Computed properties of Ag10PtAu (Fmmm)

Ag10PtAu was derived from Ag5Cu (Pmmm) by replacing Cu by Pt, then replacing 50% of the Pt by Au in an ordered pattern.

We optimised the atoms and lattice with plane-wave r2SCAN, keeping the symmetry. For comparison we relaxed it with PBEsol, the machine-learned potential PET-OMat-S and the hybrid HSE12s.

Computing times, on virtual CPUs of a shared Intel Xeon server
Method | k-points | One run
r2SCAN | 7×7×7 | 3 min on 2 CPUs
PBEsol | 7×7×7 | 3.4 min on 1 CPU
r2SCAN+rVV10 | 7×7×7 | 1.7 min on 2 CPUs
HSE06 | 7×7×7 | 2.6 min on 16 CPUs
HSE12s | 7×7×7 | 2.6 min on 16 CPUs
PET-OMat-S | n/a | under 1 s on 1 CPU
One run is the wall time to compute the 12-atom cell from scratch, at fixed geometry with those k-points, plus any analysis of its bands, orbitals and charges, which differs between methods.

HSE12s tends to make a metal's bands too wide and its moments too large, so a GGA is often nearer to measurement. HSE12s is a refit of the screened hybrid HSE06, with more exact exchange of half the range. The density of states is a broadened average over interpolated bands, and can be 20% or more from the value at the Fermi level itself.

Property | r2SCAN | PBEsol | PET-OMat-S | HSE12s
Formation energy (eV/atom) | −0.027 | −0.012 | −0.023 | n/a
Volume per atom (Å³) | 17.07 | 16.48 | 17.55 | 17.50
Bulk modulus (GPa) | n/a | 135 | 98 | n/a
Density of states within 0.4 eV of E_F (states/eV per atom) | 0.26 | 0.28 | n/a | 0.23
Shear modulus (GPa) | n/a | 40 | 26 | n/a
Debye temperature from elasticity (K) | n/a | 236 | 192 | n/a

It has no band gap in r2SCAN. It has none in HSE06 or HSE12s either.

At 0 K, r2SCAN finds no imaginary vibration at the zone centre. Its r2SCAN energy of mixing from Ag5Pt and Ag5Au in the Pmmm structure is −3 meV/atom.

The crystal is orthorhombic (Fmmm). Its primitive cell in POSCAR format:
Ag10PtAu
1.0
-2.864 4.1419 0
-2.864 -4.1419 0
2.864 0 8.6333
Au Pt Ag
1 1 10
Direct
0 0 0
0.5 0.5 0
0.25 0.75 0.5
0.75 0.25 0.5
0.1675 0.1675 0.335
0.6649 0.6649 0.3298
0.3351 0.3351 0.6702
0.8325 0.8325 0.665
0.0826 0.5826 0.1651
0.5826 0.0826 0.1651
0.4174 0.9174 0.8349
0.9174 0.4174 0.8349